Relaxed structures: TiCo2

Biaxial strain was applied to TiCo2 in the (110) plane. Positive strain is tensile. The atoms and the rest of the lattice relaxed, so that the only stress is the imposed one.

TiCo2 (Fd-3m), relaxed in MS-PBEl (VASP):
{"group": "Fd-3m", "origin": 2, "cell": {"a": 6.58}, "sites": [["Co", "16d", 0, 0, 0.5], ["Ti", "8a", 0.125, 0.125, 0.125]]}

TiCo2 (Fd-3m), +1% biaxial strain in the (110) plane, relaxed in r2SCAN (our DFT code):
{"group": "Imma", "cell": {"a": 4.618, "b": 4.698, "c": 6.644}, "sites": [["Co", "4a", 0, 0, 0], ["Co", "4c", 0.25, 0.25, 0.25], ["Ti", "4e", 0, 0.25, 0.6243]]}

TiCo2 (Fd-3m), +1% biaxial strain in the (110) plane, relaxed in PBEsol (our DFT code):
{"group": "Imma", "cell": {"a": 4.601, "b": 4.68, "c": 6.618}, "sites": [["Co", "4a", 0, 0, 0], ["Co", "4c", 0.25, 0.25, 0.25], ["Ti", "4e", 0, 0.25, 0.6244]]}

TiCo2 (Fd-3m), +1% biaxial strain in the (110) plane, relaxed in MS-PBEl (VASP):
{"group": "Imma", "cell": {"a": 4.62, "b": 4.7, "c": 6.646}, "sites": [["Co", "4a", 0, 0, 0], ["Co", "4c", 0.25, 0.25, 0.25], ["Ti", "4e", 0, 0.25, 0.6243]]}

TiCo2 (Fd-3m), +1% biaxial strain in the (110) plane, relaxed in HSE06 (our DFT code):
{"group": "Imma", "cell": {"a": 4.574, "b": 4.674, "c": 6.61}, "sites": [["Co", "4a", 0, 0, 0], ["Co", "4c", 0.25, 0.25, 0.25], ["Ti", "4e", 0, 0.25, 0.6249]]}

TiCo2 (Fd-3m), +1% biaxial strain in the (110) plane, relaxed in HSE12 (our DFT code):
{"group": "Imma", "cell": {"a": 4.551, "b": 4.673, "c": 6.608}, "sites": [["Co", "4a", 0, 0, 0], ["Co", "4c", 0.25, 0.25, 0.25], ["Ti", "4e", 0, 0.25, 0.6254]]}

TiCo2 (Fd-3m), +2% biaxial strain in the (110) plane, relaxed in r2SCAN (our DFT code):
{"group": "Imma", "cell": {"a": 4.585, "b": 4.744, "c": 6.71}, "sites": [["Co", "4a", 0, 0, 0], ["Co", "4c", 0.25, 0.25, 0.25], ["Ti", "4e", 0, 0.25, 0.6235]]}

TiCo2 (Fd-3m), +2% biaxial strain in the (110) plane, relaxed in PBEsol (our DFT code):
{"group": "Imma", "cell": {"a": 4.57, "b": 4.726, "c": 6.684}, "sites": [["Co", "4a", 0, 0, 0], ["Co", "4c", 0.25, 0.25, 0.25], ["Ti", "4e", 0, 0.25, 0.6238]]}

TiCo2 (Fd-3m), +2% biaxial strain in the (110) plane, relaxed in MS-PBEl (VASP):
{"group": "Imma", "cell": {"a": 4.587, "b": 4.746, "c": 6.712}, "sites": [["Co", "4a", 0, 0, 0], ["Co", "4c", 0.25, 0.25, 0.25], ["Ti", "4e", 0, 0.25, 0.6233]]}

TiCo2 (Fd-3m), +2% biaxial strain in the (110) plane, relaxed in HSE06 (our DFT code):
{"group": "Imma", "cell": {"a": 4.536, "b": 4.72, "c": 6.675}, "sites": [["Co", "4a", 0, 0, 0], ["Co", "4c", 0.25, 0.25, 0.25], ["Ti", "4e", 0, 0.25, 0.6237]]}

TiCo2 (Fd-3m), +2% biaxial strain in the (110) plane, relaxed in HSE12 (our DFT code):
{"group": "Imma", "cell": {"a": 4.514, "b": 4.719, "c": 6.674}, "sites": [["Co", "4a", 0, 0, 0], ["Co", "4c", 0.25, 0.25, 0.25], ["Ti", "4e", 0, 0.25, 0.6236]]}

TiCo2 (Fd-3m), +3% biaxial strain in the (110) plane, relaxed in r2SCAN (our DFT code):
{"group": "Imma", "cell": {"a": 4.552, "b": 4.791, "c": 6.776}, "sites": [["Co", "4a", 0, 0, 0], ["Co", "4c", 0.25, 0.25, 0.25], ["Ti", "4e", 0, 0.25, 0.6226]]}

TiCo2 (Fd-3m), +3% biaxial strain in the (110) plane, relaxed in PBEsol (our DFT code):
{"group": "Imma", "cell": {"a": 4.538, "b": 4.773, "c": 6.749}, "sites": [["Co", "4a", 0, 0, 0], ["Co", "4c", 0.25, 0.25, 0.25], ["Ti", "4e", 0, 0.25, 0.623]]}

TiCo2 (Fd-3m), +3% biaxial strain in the (110) plane, relaxed in MS-PBEl (VASP):
{"group": "Imma", "cell": {"a": 4.555, "b": 4.793, "c": 6.778}, "sites": [["Co", "4a", 0, 0, 0], ["Co", "4c", 0.25, 0.25, 0.25], ["Ti", "4e", 0, 0.25, 0.6223]]}

TiCo2 (Fd-3m), +3% biaxial strain in the (110) plane, relaxed in HSE06 (our DFT code):
{"group": "Imma", "cell": {"a": 4.5, "b": 4.767, "c": 6.741}, "sites": [["Co", "4a", 0, 0, 0], ["Co", "4c", 0.25, 0.25, 0.25], ["Ti", "4e", 0, 0.25, 0.6221]]}

TiCo2 (Fd-3m), +3% biaxial strain in the (110) plane, relaxed in HSE12 (our DFT code):
{"group": "Imma", "cell": {"a": 4.478, "b": 4.765, "c": 6.739}, "sites": [["Co", "4a", 0, 0, 0], ["Co", "4c", 0.25, 0.25, 0.25], ["Ti", "4e", 0, 0.25, 0.6215]]}

TiCo2 (Fd-3m), +3% biaxial strain in the (110) plane, relaxed in LDA (CP2K):
{"group": "Imma", "cell": {"a": 4.493, "b": 4.728, "c": 6.686}, "sites": [["Co", "4a", 0, 0, 0], ["Co", "4c", 0.25, 0.25, 0.25], ["Ti", "4e", 0, 0.25, 0.6231]]}

TiCo2 (Fd-3m), +3% biaxial strain in the (110) plane, other dimensions held, relaxed in r2SCAN (our DFT code):
{"group": "Imma", "cell": {"a": 4.651, "b": 4.791, "c": 6.776}, "sites": [["Co", "4a", 0, 0, 0], ["Co", "4c", 0.25, 0.25, 0.25], ["Ti", "4e", 0, 0.25, 0.6235]]}

TiCo2 (Fd-3m), +3% biaxial strain in the (110) plane, other dimensions held, relaxed in PBEsol (our DFT code):
{"group": "Imma", "cell": {"a": 4.634, "b": 4.773, "c": 6.749}, "sites": [["Co", "4a", 0, 0, 0], ["Co", "4c", 0.25, 0.25, 0.25], ["Ti", "4e", 0, 0.25, 0.6237]]}

TiCo2 (Fd-3m), +3% biaxial strain in the (110) plane, other dimensions held, relaxed in MS-PBEl (VASP):
{"group": "Imma", "cell": {"a": 4.653, "b": 4.793, "c": 6.778}, "sites": [["Co", "4a", 0, 0, 0], ["Co", "4c", 0.25, 0.25, 0.25], ["Ti", "4e", 0, 0.25, 0.6232]]}

TiCo2 (Fd-3m), +3% biaxial strain in the (110) plane, other dimensions held, relaxed in HSE06 (our DFT code):
{"group": "Imma", "cell": {"a": 4.628, "b": 4.767, "c": 6.741}, "sites": [["Co", "4a", 0, 0, 0], ["Co", "4c", 0.25, 0.25, 0.25], ["Ti", "4e", 0, 0.25, 0.6244]]}

TiCo2 (Fd-3m), +3% biaxial strain in the (110) plane, other dimensions held, relaxed in HSE12 (our DFT code):
{"group": "Imma", "cell": {"a": 4.627, "b": 4.765, "c": 6.739}, "sites": [["Co", "4a", 0, 0, 0], ["Co", "4c", 0.25, 0.25, 0.25], ["Ti", "4e", 0, 0.25, 0.6246]]}
